Relaxed structures: Zr2CS

Biaxial strain was applied to Zr2CS in the (10-10) plane. Positive strain is tensile. The atoms and the rest of the lattice relaxed, so that the only stress is the imposed one.

Zr2CS (P63/mmc), -3% biaxial strain in the (10-10) plane, relaxed in r2SCAN:
{"group": "Cmcm", "cell": {"a": 3.324, "b": 6.065, "c": 11.833}, "sites": [["C", "4a", 0, 0, 0], ["S", "4c", 0, 0.3413, 0.75], ["Zr", "8f", 0, 0.3321, 0.1013]]}

Zr2CS (P63/mmc), -3% biaxial strain in the (10-10) plane, relaxed in PBEsol:
{"group": "Cmcm", "cell": {"a": 3.285, "b": 6.0, "c": 11.742}, "sites": [["C", "4a", 0, 0, 0], ["S", "4c", 0, 0.3425, 0.75], ["Zr", "8f", 0, 0.3315, 0.1021]]}

Zr2CS (P63/mmc), -1.5% biaxial strain in the (10-10) plane, relaxed in r2SCAN:
{"group": "Cmcm", "cell": {"a": 3.376, "b": 5.996, "c": 12.015}, "sites": [["C", "4a", 0, 0, 0], ["S", "4c", 0, 0.337, 0.75], ["Zr", "8f", 0, 0.3328, 0.1008]]}

Zr2CS (P63/mmc), -1.5% biaxial strain in the (10-10) plane, relaxed in PBEsol:
{"group": "Cmcm", "cell": {"a": 3.335, "b": 5.928, "c": 11.923}, "sites": [["C", "4a", 0, 0, 0], ["S", "4c", 0, 0.3376, 0.75], ["Zr", "8f", 0, 0.3325, 0.1017]]}

Zr2CS (P63/mmc), +1.5% biaxial strain in the (10-10) plane, relaxed in r2SCAN:
{"group": "Cmcm", "cell": {"a": 3.479, "b": 5.884, "c": 12.381}, "sites": [["C", "4a", 0, 0, 0], ["S", "4c", 0, 0.3305, 0.75], ["Zr", "8f", 0, 0.3338, 0.0997]]}

Zr2CS (P63/mmc), +1.5% biaxial strain in the (10-10) plane, relaxed in PBEsol:
{"group": "Cmcm", "cell": {"a": 3.437, "b": 5.811, "c": 12.287}, "sites": [["C", "4a", 0, 0, 0], ["S", "4c", 0, 0.3299, 0.75], ["Zr", "8f", 0, 0.3341, 0.1007]]}

Zr2CS (P63/mmc), +3% biaxial strain in the (10-10) plane, relaxed in r2SCAN:
{"group": "Cmcm", "cell": {"a": 3.53, "b": 5.836, "c": 12.564}, "sites": [["C", "4a", 0, 0, 0], ["S", "4c", 0, 0.3284, 0.75], ["Zr", "8f", 0, 0.334, 0.0991]]}

Zr2CS (P63/mmc), +3% biaxial strain in the (10-10) plane, relaxed in PBEsol:
{"group": "Cmcm", "cell": {"a": 3.488, "b": 5.761, "c": 12.468}, "sites": [["C", "4a", 0, 0, 0], ["S", "4c", 0, 0.327, 0.75], ["Zr", "8f", 0, 0.3347, 0.1002]]}

Zr2CS (P63/mmc), +3% biaxial strain in the (10-10) plane, other dimensions held, relaxed in r2SCAN:
{"group": "Cmcm", "cell": {"a": 3.53, "b": 5.936, "c": 12.564}, "sites": [["C", "4a", 0, 0, 0], ["S", "4c", 0, 0.3306, 0.75], ["Zr", "8f", 0, 0.3336, 0.0987]]}

Zr2CS (P63/mmc), +3% biaxial strain in the (10-10) plane, other dimensions held, relaxed in PBEsol:
{"group": "Cmcm", "cell": {"a": 3.488, "b": 5.865, "c": 12.468}, "sites": [["C", "4a", 0, 0, 0], ["S", "4c", 0, 0.3299, 0.75], ["Zr", "8f", 0, 0.334, 0.0998]]}
